Relaxed structures: LaPtI

In a sheet of LaPtI, one I atom in 8 was replaced by S or Te. All runs used one cell of 24 atoms, in which the atoms and the in-plane lattice relaxed.

A sheet of LaPtI, relaxed in r2SCAN:
24
Lattice="8.8421 0 0 -4.4211 7.6575 0 0 0 21.4499" pbc="T T F"
I 0 2.552 6.587
I 4.421 2.552 6.587
I -2.211 6.381 6.587
I 2.211 6.381 6.587
La 0 0 8.746
La 4.421 0 8.746
La -2.211 3.829 8.746
La 2.211 3.829 8.746
Pt 2.211 1.276 10.279
Pt 6.632 1.276 10.279
Pt 0 5.105 10.279
Pt 4.421 5.105 10.279
Pt 0 2.552 11.17
Pt 4.421 2.552 11.17
Pt -2.211 6.381 11.17
Pt 2.211 6.381 11.17
La 0 0 12.704
La 4.421 0 12.704
La -2.211 3.829 12.704
La 2.211 3.829 12.704
I 2.211 1.276 14.863
I 6.632 1.276 14.863
I 0 5.105 14.863
I 4.421 5.105 14.863

A sheet of LaPtI, relaxed in PBEsol:
24
Lattice="8.7712 0 0 -4.3856 7.596 0 0 0 21.4499" pbc="T T F"
I 0 2.532 6.664
I 4.386 2.532 6.664
I -2.193 6.33 6.664
I 2.193 6.33 6.664
La 0 0 8.784
La 4.386 0 8.784
La -2.193 3.798 8.784
La 2.193 3.798 8.784
Pt 2.193 1.266 10.312
Pt 6.578 1.266 10.312
Pt 0 5.064 10.312
Pt 4.386 5.064 10.312
Pt 0 2.532 11.137
Pt 4.386 2.532 11.137
Pt -2.193 6.33 11.137
Pt 2.193 6.33 11.137
La 0 0 12.666
La 4.386 0 12.666
La -2.193 3.798 12.666
La 2.193 3.798 12.666
I 2.193 1.266 14.786
I 6.578 1.266 14.786
I 0 5.064 14.786
I 4.386 5.064 14.786

A sheet of LaPtI, relaxed in r2SCAN+D3(BJ):
24
Lattice="8.7809 0 0 -4.3905 7.6045 0 0 0 21.4499" pbc="T T F"
I 0 2.535 6.573
I 4.39 2.535 6.573
I -2.195 6.337 6.573
I 2.195 6.337 6.573
La 0 0 8.734
La 4.39 0 8.734
La -2.195 3.802 8.734
La 2.195 3.802 8.734
Pt 2.195 1.267 10.265
Pt 6.586 1.267 10.265
Pt 0 5.07 10.265
Pt 4.39 5.07 10.265
Pt 0 2.535 11.185
Pt 4.39 2.535 11.185
Pt -2.195 6.337 11.185
Pt 2.195 6.337 11.185
La 0 0 12.716
La 4.39 0 12.716
La -2.195 3.802 12.716
La 2.195 3.802 12.716
I 2.195 1.267 14.877
I 6.586 1.267 14.877
I 0 5.07 14.877
I 4.39 5.07 14.877

A sheet of LaPtI, relaxed in HISS:
24
Lattice="8.8796 0 0 -4.4398 7.69 0 0 0 21.4499" pbc="T T F"
I 0 2.563 6.634
I 4.44 2.563 6.634
I -2.22 6.408 6.634
I 2.22 6.408 6.634
La 0 0 8.772
La 4.44 0 8.772
La -2.22 3.845 8.772
La 2.22 3.845 8.772
Pt 2.22 1.282 10.318
Pt 6.66 1.282 10.318
Pt 0 5.127 10.318
Pt 4.44 5.127 10.318
Pt 0 2.563 11.132
Pt 4.44 2.563 11.132
Pt -2.22 6.408 11.132
Pt 2.22 6.408 11.132
La 0 0 12.678
La 4.44 0 12.678
La -2.22 3.845 12.678
La 2.22 3.845 12.678
I 2.22 1.282 14.816
I 6.66 1.282 14.816
I 0 5.127 14.816
I 4.44 5.127 14.816

A sheet of LaPtI, relaxed in HSE06:
24
Lattice="8.8702 0 0 -4.4351 7.6818 0 0 0 21.4499" pbc="T T F"
I 0 2.561 6.626
I 4.435 2.561 6.626
I -2.218 6.401 6.626
I 2.218 6.401 6.626
La 0 0 8.769
La 4.435 0 8.769
La -2.218 3.841 8.769
La 2.218 3.841 8.769
Pt 2.218 1.28 10.308
Pt 6.653 1.28 10.308
Pt 0 5.121 10.308
Pt 4.435 5.121 10.308
Pt 0 2.561 11.142
Pt 4.435 2.561 11.142
Pt -2.218 6.401 11.142
Pt 2.218 6.401 11.142
La 0 0 12.68
La 4.435 0 12.68
La -2.218 3.841 12.68
La 2.218 3.841 12.68
I 2.218 1.28 14.824
I 6.653 1.28 14.824
I 0 5.121 14.824
I 4.435 5.121 14.824

S substituting for I in a sheet of LaPtI, 1 in 8, relaxed in r2SCAN:
24
Lattice="8.9349 0 0 -4.4674 7.7378 0 0 0 21.4499" pbc="T T F"
I 4.467 2.594 6.645
I -2.247 6.441 6.645
I 2.247 6.441 6.645
S 0 2.579 7.316
La 0 0.149 8.691
La -2.105 3.794 8.691
La 2.105 3.794 8.691
La 4.467 0 8.761
Pt 2.234 1.29 10.352
Pt 6.701 1.29 10.352
Pt 0 5.159 10.352
Pt 4.467 5.159 10.611
Pt 4.467 2.558 11.014
Pt -2.216 6.459 11.014
Pt 2.216 6.459 11.014
Pt 0 2.579 11.151
La 4.467 0 12.608
La 2.24 3.873 12.61
La 6.695 3.873 12.61
La 4.467 7.73 12.61
I 2.254 1.278 14.747
I 6.681 1.278 14.747
I 0 5.182 14.747
I 4.467 5.159 14.775

S substituting for I in a sheet of LaPtI, 1 in 8, relaxed in PBEsol:
24
Lattice="8.8706 0 0 -4.4353 7.6822 0 0 0 21.4499" pbc="T T F"
I 4.435 2.557 6.733
I -2.214 6.404 6.733
I 2.214 6.404 6.733
S 0 2.561 7.387
La 0 0.139 8.73
La -2.097 3.771 8.73
La 2.097 3.771 8.73
La 4.435 0 8.837
Pt 2.213 1.283 10.448
Pt 6.658 1.283 10.448
Pt 0 5.116 10.448
Pt 4.435 5.121 10.477
Pt 4.435 2.562 10.94
Pt -2.219 6.401 10.94
Pt 2.219 6.401 10.94
Pt 0 2.561 11.181
La 4.435 0 12.556
La 2.235 3.851 12.57
La 6.636 3.851 12.57
La 4.435 7.662 12.57
I 2.238 1.269 14.665
I 6.633 1.269 14.665
I 0 5.145 14.665
I 4.435 5.121 14.7

S substituting for I in a sheet of LaPtI, 1 in 8, relaxed in r2SCAN+D3(BJ):
24
Lattice="8.8813 0 0 -4.4406 7.6914 0 0 0 21.4499" pbc="T T F"
I 4.441 2.578 6.635
I -2.232 6.403 6.635
I 2.232 6.403 6.635
S 0 2.564 7.306
La 0 0.14 8.685
La -2.099 3.776 8.685
La 2.099 3.776 8.685
La 4.441 0 8.754
Pt 2.218 1.284 10.343
Pt 6.664 1.284 10.343
Pt 0 5.124 10.343
Pt 4.441 5.128 10.595
Pt 4.441 2.539 11.024
Pt -2.198 6.422 11.024
Pt 2.198 6.422 11.024
Pt 0 2.564 11.161
La 4.441 0 12.618
La 2.227 3.849 12.618
La 6.655 3.849 12.618
La 4.441 7.684 12.618
I 2.239 1.271 14.756
I 6.643 1.271 14.756
I 0 5.149 14.756
I 4.441 5.128 14.781

Te substituting for I in a sheet of LaPtI, 1 in 8, spin-polarized, relaxed in r2SCAN:
24
Lattice="8.9663 0 0 -4.4832 7.7651 0 0 0 21.4499" pbc="T T F"
I 4.483 2.595 6.692
I -2.247 6.468 6.692
I 2.247 6.468 6.692
Te 0 2.588 6.883
La 0 0.043 8.758
La 4.483 0 8.789
La -2.204 3.861 8.758
La 2.204 3.861 8.758
Pt 2.258 1.285 10.392
Pt 6.708 1.285 10.392
Pt 0 5.196 10.392
Pt 4.483 5.177 10.474
Pt 0 2.588 11.065
Pt 4.483 2.592 11.071
Pt -2.245 6.469 11.071
Pt 2.245 6.469 11.071
La 0 0.004 12.613
La 4.483 0 12.616
La -2.238 3.88 12.613
La 2.238 3.88 12.613
I 2.252 1.288 14.747
I 6.714 1.288 14.747
I 0 5.189 14.747
I 4.483 5.177 14.749

Te substituting for I in a sheet of LaPtI, 1 in 8, spin-polarized, relaxed in PBEsol:
24
Lattice="8.894 0 0 -4.447 7.7024 0 0 0 21.4499" pbc="T T F"
I 4.447 2.571 6.766
I -2.226 6.417 6.766
I 2.226 6.417 6.766
Te 0 2.567 6.968
La 0 0.028 8.801
La 4.447 0 8.826
La -2.199 3.837 8.801
La 2.199 3.837 8.801
Pt 2.245 1.271 10.43
Pt 6.649 1.271 10.43
Pt 0 5.16 10.43
Pt 4.447 5.135 10.471
Pt 0 2.567 10.999
Pt 4.447 2.578 11.048
Pt -2.233 6.413 11.048
Pt 2.233 6.413 11.048
La 0 0.009 12.578
La 4.447 0 12.582
La -2.216 3.847 12.578
La 2.216 3.847 12.578
I 2.23 1.28 14.674
I 6.664 1.28 14.674
I 0 5.143 14.674
I 4.447 5.135 14.663

Te substituting for I in a sheet of LaPtI, 1 in 8, spin-polarized, relaxed in r2SCAN+D3(BJ):
24
Lattice="8.908 0 0 -4.454 7.7146 0 0 0 21.4499" pbc="T T F"
I 4.454 2.579 6.68
I -2.234 6.425 6.68
I 2.233 6.425 6.68
Te 0 2.572 6.875
La 0 0.037 8.751
La 4.454 0 8.776
La -2.195 3.839 8.751
La 2.195 3.839 8.751
Pt 2.242 1.277 10.378
Pt 6.666 1.277 10.378
Pt 0 5.161 10.378
Pt 4.454 5.143 10.457
Pt 0 2.572 11.08
Pt 4.454 2.574 11.083
Pt -2.229 6.428 11.083
Pt 2.229 6.428 11.083
La 0 0.005 12.625
La 4.454 0 12.624
La -2.223 3.855 12.625
La 2.223 3.855 12.625
I 2.238 1.279 14.758
I 6.67 1.279 14.758
I 4.454 5.143 14.76
I 0 5.156 14.758

Te substituting for I in a sheet of LaPtI, 1 in 8, spin-polarized, relaxed in HISS:
24
Lattice="9.0012 0 0 -4.5006 7.7953 0 0 0 21.4499" pbc="T T F"
I 4.501 2.613 6.743
I -2.263 6.489 6.743
I 2.263 6.489 6.743
Te 0 2.598 6.922
La 4.501 0 8.803
La 0 0.053 8.78
La -2.205 3.871 8.78
La 2.205 3.871 8.78
Pt 2.262 1.293 10.411
Pt 6.74 1.293 10.411
Pt 0 5.21 10.411
Pt 4.501 5.197 10.52
Pt 4.501 2.594 11.045
Pt -2.246 6.498 11.045
Pt 2.246 6.498 11.045
Pt 0 2.598 11.054
La 0 0 12.592
La 4.501 0 12.588
La -2.25 3.898 12.592
La 2.25 3.898 12.592
I 2.264 1.291 14.696
I 6.737 1.291 14.696
I 0 5.213 14.696
I 4.501 5.197 14.709

Te substituting for I in a sheet of LaPtI, 1 in 8, spin-polarized, relaxed in HSE06:
24
Lattice="8.9926 0 0 -4.4963 7.7878 0 0 0 21.4499" pbc="T T F"
I 4.496 2.608 6.733
I -2.258 6.484 6.733
I 2.258 6.484 6.733
Te 0 2.596 6.917
La 4.496 0 8.804
La 0 0.052 8.779
La -2.203 3.868 8.779
La 2.203 3.868 8.779
Pt 2.26 1.291 10.407
Pt 6.733 1.291 10.407
Pt 0 5.205 10.407
Pt 4.496 5.192 10.517
Pt 4.496 2.591 11.049
Pt -2.244 6.492 11.049
Pt 2.244 6.492 11.049
Pt 0 2.596 11.053
La 0 0.001 12.592
La 4.496 0 12.593
La -2.247 3.894 12.592
La 2.247 3.894 12.592
I 2.26 1.291 14.706
I 6.733 1.291 14.706
I 0 5.205 14.706
I 4.496 5.192 14.715
